Relaxed structures: Hf2GeSiO8

In Hf2GeSiO8, one Hf atom in 4 (site 2 of 2) was replaced by Nb, La or Ta. All runs used one cell of 24 atoms, in which the atoms and the lattice relaxed.

Nb substituting for Hf (site 2 of 2) in Hf2GeSiO8 (C2), 1 in 4, spin-polarized, relaxed in r2SCAN (VASP):
24
Lattice="-2.395 2.3934 -5.18 2.395 -2.3934 -5.18 -4.7863 -4.7832 0" pbc="T T T"
O -3.593 -3.173 -8.629
O -1.211 -1.612 -8.576
Si 0.001 -2.393 -7.756
Hf -2.394 0.001 -7.762
O -5.575 -3.588 -6.951
O -3.999 -1.193 -6.951
O -0.769 -3.602 -6.927
O 0.77 -1.183 -6.927
O -3.182 -3.731 -6.061
O -1.608 -1.061 -6.006
Ge -2.387 -7.161 -5.177
Hf 0.002 -4.777 -5.18
Ge -2.398 -2.407 -5.177
Hf 0 -0.008 -5.18
O -5.839 -3.172 -4.32
O -1.059 -3.187 -4.332
O -3.735 -1.609 -4.32
O 1.061 -1.598 -4.332
O -3.586 -4.002 -3.449
O -1.183 -0.78 -3.396
Si -2.392 -4.784 -2.605
Nb -4.787 -2.391 -2.597
O -3.998 -3.444 -0.881
O -0.785 -1.331 -0.826

Nb substituting for Hf (site 2 of 2) in Hf2GeSiO8 (C2), 1 in 4, spin-polarized, relaxed in PBE (VASP) (doubtful: it relaxed to a cell whose proportions differ from the given one's by over 8%):
24
Lattice="-2.4145 2.4131 -5.2248 2.4145 -2.4131 -5.2248 -4.8252 -4.8224 0" pbc="T T T"
O -3.621 -3.205 -8.703
O -1.221 -1.621 -8.648
Si 0.001 -2.412 -7.823
Hf -2.414 0.001 -7.829
O -5.626 -3.617 -7.011
O -0.78 -3.635 -6.989
O -4.026 -1.204 -7.011
O 0.782 -1.189 -6.989
O -3.212 -3.766 -6.12
O -1.616 -1.068 -6.057
Ge -2.406 -7.218 -5.222
Hf 0.002 -4.817 -5.225
Ge -2.417 -2.429 -5.222
Hf 0 -0.007 -5.225
O -5.883 -3.201 -4.352
O -1.065 -3.219 -4.368
O -3.769 -1.62 -4.352
O 1.067 -1.605 -4.368
O -3.617 -4.028 -3.478
O -1.191 -0.79 -3.424
Si -2.412 -4.823 -2.628
Nb -4.826 -2.41 -2.621
O -4.026 -3.468 -0.896
O -0.796 -1.344 -0.833

La substituting for Hf (site 2 of 2) in Hf2GeSiO8 (C2), 1 in 4, spin-polarized, relaxed in r2SCAN (VASP):
24
Lattice="-2.3902 2.4185 -5.4823 2.3902 -2.4185 -5.4823 -4.8435 -4.9 0" pbc="T T T"
O -3.667 -3.134 -9.256
O -1.237 -1.666 -8.936
Si -0.016 -2.434 -8.113
O -5.589 -3.716 -7.501
O -4.066 -1.216 -7.501
O -0.711 -3.577 -7.154
O 0.68 -1.292 -7.154
O -3.292 -3.695 -6.292
O -1.648 -0.985 -6.346
Hf -4.744 -4.887 -5.459
Hf -0.131 -4.882 -5.459
Ge -2.4 -2.403 -5.498
Ge -2.411 2.371 -5.498
O -5.978 -3.427 -4.71
O -3.678 -1.504 -4.71
O -1.075 -3.159 -4.611
O 1.043 -1.709 -4.611
O -3.599 -4.217 -3.774
O -1.185 -0.784 -3.454
Si -2.438 -4.884 -2.831
La -4.828 -2.466 -2.774
Hf -0.016 -2.434 -2.777
O -0.774 -1.465 -0.863
O -3.973 -3.656 -0.81

La substituting for Hf (site 2 of 2) in Hf2GeSiO8 (C2), 1 in 4, spin-polarized, relaxed in PBE (VASP) (doubtful: it relaxed to a cell whose proportions differ from the given one's by over 8%):
24
Lattice="-2.4211 2.4414 -5.5222 2.4211 -2.4414 -5.5222 -4.8787 -4.9192 0" pbc="T T T"
O -3.692 -3.14 -9.319
O -1.239 -1.663 -9.001
Si -0.009 -2.45 -8.166
O -5.632 -3.729 -7.551
O -4.107 -1.208 -7.551
O -0.731 -3.605 -7.215
O 0.713 -1.296 -7.215
O -1.642 -1.01 -6.396
O -3.319 -3.715 -6.34
Hf -4.801 -4.909 -5.512
Hf -0.096 -4.911 -5.512
Ge -2.414 -2.405 -5.544
Ge -2.446 2.387 -5.544
O -6.021 -3.428 -4.747
O -3.718 -1.51 -4.747
O -1.066 -3.183 -4.638
O 1.048 -1.718 -4.638
O -3.626 -4.239 -3.797
O -1.2 -0.796 -3.479
Si -2.448 -4.91 -2.852
La -4.87 -2.469 -2.795
Hf -0.009 -2.45 -2.762
O -0.798 -1.45 -0.874
O -3.999 -3.664 -0.818

Ta substituting for Hf (site 2 of 2) in Hf2GeSiO8 (C2), 1 in 4, spin-polarized, relaxed in r2SCAN (VASP):
24
Lattice="-2.396 2.3933 -5.1767 2.396 -2.3933 -5.1767 -4.7868 -4.7815 0" pbc="T T T"
O -3.595 -3.175 -8.623
O -1.21 -1.612 -8.571
Si 0.001 -2.392 -7.751
Hf -2.395 0.001 -7.757
O -5.577 -3.586 -6.946
O -0.768 -3.604 -6.925
O -3.999 -1.193 -6.946
O 0.771 -1.18 -6.925
O -3.18 -3.733 -6.061
O -1.61 -1.061 -6.002
Ge -2.385 -7.158 -5.172
Hf 0.005 -4.775 -5.178
Ge -2.4 -2.408 -5.172
Hf -0.002 -0.009 -5.178
O -5.837 -3.168 -4.314
O -1.058 -3.187 -4.329
O -3.739 -1.611 -4.314
O 1.061 -1.597 -4.329
O -3.586 -3.997 -3.447
O -1.183 -0.779 -3.394
Si -2.392 -4.783 -2.605
Ta -4.788 -2.389 -2.596
O -4 -3.439 -0.884
O -0.784 -1.329 -0.825

Ta substituting for Hf (site 2 of 2) in Hf2GeSiO8 (C2), 1 in 4, spin-polarized, relaxed in PBE (VASP) (doubtful: it relaxed to a cell whose proportions differ from the given one's by over 8%):
24
Lattice="-2.4166 2.4141 -5.2209 2.4166 -2.4141 -5.2209 -4.8269 -4.8219 0" pbc="T T T"
O -3.624 -3.21 -8.695
O -1.22 -1.62 -8.643
Si 0.002 -2.413 -7.819
Hf -2.415 0.002 -7.822
O -5.63 -3.614 -7.004
O -0.781 -3.638 -6.988
O -4.027 -1.205 -7.004
O 0.784 -1.187 -6.988
O -3.211 -3.771 -6.121
O -1.617 -1.067 -6.053
Ge -2.405 -7.216 -5.216
Hf 0.006 -4.818 -5.222
Ge -2.419 -2.431 -5.216
Hf -0.003 -0.007 -5.222
O -1.061 -3.222 -4.365
O 1.065 -1.603 -4.365
O -5.882 -3.198 -4.344
O -3.775 -1.621 -4.344
O -3.617 -4.023 -3.474
O -1.193 -0.791 -3.422
Si -2.412 -4.823 -2.626
Ta -4.829 -2.409 -2.619
O -4.03 -3.462 -0.9
O -0.796 -1.344 -0.832
